Computed properties of CsKLiSb (P21/m)

CsKLiSb was modelled from K2LiBi (Cmcm) by replacing Bi by Sb, then replacing 50% of the K by Cs in an ordered pattern.

We optimised the atoms and lattice with plane-wave HSE06 in VASP, keeping the symmetry. For comparison we relaxed it with r2SCAN (VASP) and the machine-learned potential PET-MAD-S 1.6.

Computing times, on virtual CPUs of a shared AMD EPYC server
Method | k-points | One run
HSE06 (VASP) | 3×3×3 | not given
r2SCAN (VASP) | 4×4×4 | not given
mBJ (VASP) | 4×4×4 | not given
TASK (GPAW) | 4×4×4 | 5.8 min on 6 CPUs
r2SCANh (VASP) | 2×2×3 | not given
PET-MAD-S 1.6 | n/a | under 1 s on 1 CPU
One run is the wall time to compute the 8-atom cell from scratch, at fixed geometry with those k-points, plus any analysis of its bands, orbitals and charges, which differs between methods. Semilocal runs correct the energies, forces and stresses of HSE06 (VASP) for a coarse k-mesh, and a single run's time leaves them out.

Spin-orbit coupling is left out of the properties listed below, though the crystal holds Sb. The HSE06 k-mesh is coarse, which can put its gap about 0.05 eV off.

Property | HSE06 | r2SCAN | PET-MAD-S 1.6
Band gap (eV) | 1.57 | 1.51 | n/a
Formation energy (eV/atom) | −0.542 | −0.624 | −0.609
Volume per atom (Å³) | 39.07 | 38.81 | 38.82
Bulk modulus (GPa) | n/a | n/a | 14
Harmonic-mean electron mass (m_e) | n/a | 0.227 | n/a
Harmonic-mean hole mass (m_e) | n/a | 3.57 | n/a

In HSE06 the gap is indirect. TASK in the program GPAW disagrees on the band gap, giving 2.51 eV. PBEsol in the program VASP disagrees on the harmonic-mean hole mass, giving 1.64 m_e.

At 0 K, PET-MAD-S 1.6 finds no imaginary vibration in a supercell of 64 atoms.

data_CsKLiSb
_symmetry_space_group_name_H-M 'P21/m'
_symmetry_Int_Tables_number 11
_cell_length_a 6.55
_cell_length_b 6.382
_cell_length_c 7.744
_cell_angle_alpha 90
_cell_angle_beta 105.06
_cell_angle_gamma 90
loop_
_atom_site_label
_atom_site_fract_x
_atom_site_fract_y
_atom_site_fract_z
Li1 0 0 0
Cs1 0.4328 0.25 0.809
K1 0.214 0.75 0.5096
Sb1 0.2074 0.25 0.263